Relaxed structures: Ta3NbO10

One point defect at a time was put into Ta3NbO10: O vacancy (site 2 of 6); Ta vacancy (site 1 of 3); Ta vacancy (site 2 of 3). The perfect cell has 28 atoms. Its lattice was held, and the atoms relaxed.

A neutral O vacancy (site 2 of 6) in Ta3NbO10 (Amm2), 28-atom cell, relaxed in PBEsol (Quantum ESPRESSO) (doubtful: the cell, or its vacuum, may be too small for this result):
27
Lattice="0 -7.133 0 7.1429 0 0 0 0 9.4739" pbc="T T T"
Ta 3.571 -3.43 1.83
O 1.575 -3.41 1.913
O 5.568 -3.41 1.913
Nb 0 -0.177 1.903
O 1.839 -6.769 2.095
O 5.304 -6.769 2.095
O 3.571 -1.685 2.534
Ta 0 -2.907 2.764
Ta 3.571 -6.891 2.901
O 3.571 -4.925 2.954
O 0 -1.159 3.555
O 0 -3.682 4.557
O 3.571 -7.098 4.749
Nb 0 -3.753 6.46
O 2.015 -3.787 6.49
O 5.128 -3.787 6.49
O 1.618 -0.203 6.599
O 5.525 -0.203 6.599
Ta 3.571 -0.143 6.679
O 0 -2.197 7.435
O 0 -5.346 7.454
Ta 3.571 -3.74 7.508
O 3.571 -1.775 7.613
Ta 0 -0.186 7.551
O 3.571 -5.734 7.715
O 0 -0.301 9.427
O 3.571 -3.708 9.451

A neutral Ta vacancy (site 1 of 3) in Ta3NbO10 (Amm2), 28-atom cell, spin-polarized, relaxed in PBEsol (Quantum ESPRESSO):
27
Lattice="0 -7.133 0 7.1429 0 0 0 0 9.4739" pbc="T T T"
O 0 0 0.032
O 3.571 -3.567 0.173
O 1.648 -3.567 1.823
O 5.495 -3.567 1.823
Nb 0 0 1.773
O 2.05 0 1.878
O 5.092 0 1.878
Ta 3.571 -3.567 2.135
O 0 -5.491 2.73
Ta 0 -3.567 2.729
O 0 -1.642 2.73
Ta 3.571 0 2.897
O 3.571 -5.134 3.136
O 3.571 -1.999 3.136
O 0 -3.567 4.656
O 3.571 0 4.85
Nb 0 -3.567 6.492
O 1.549 0 6.512
O 5.594 0 6.512
Ta 3.571 0 6.714
O 0 -5.504 6.855
O 0 -1.629 6.855
O 1.82 -3.567 7.077
O 5.323 -3.567 7.077
O 3.571 -5.515 7.636
O 3.571 -1.618 7.636
Ta 3.571 -3.567 7.84

A neutral Ta vacancy (site 2 of 3) in Ta3NbO10 (Amm2), 28-atom cell, spin-polarized, relaxed in PBEsol (Quantum ESPRESSO):
27
Lattice="0 -7.133 0 7.1429 0 0 0 0 9.4739" pbc="T T T"
O 0 0 0.104
Ta 3.571 -3.567 1.751
O 2.017 0 1.786
O 5.126 0 1.786
Nb 0 0 1.972
O 3.571 -5.509 2.099
O 3.571 -1.624 2.099
O 1.751 -3.567 2.341
O 5.392 -3.567 2.341
O 0 -5.521 2.887
O 0 -1.612 2.887
Ta 0 -3.567 3.101
O 3.571 0 4.759
O 0 -3.567 4.904
Ta 3.571 0 6.541
O 1.921 -3.567 6.556
O 5.222 -3.567 6.556
O 1.54 0 6.64
O 5.602 0 6.64
Nb 0 -3.567 6.865
O 3.571 -5.488 7.492
Ta 3.571 -3.567 7.459
O 3.571 -1.645 7.492
Ta 0 0 7.643
O 0 -5.127 7.859
O 0 -2.006 7.859
O 3.571 -3.567 9.381
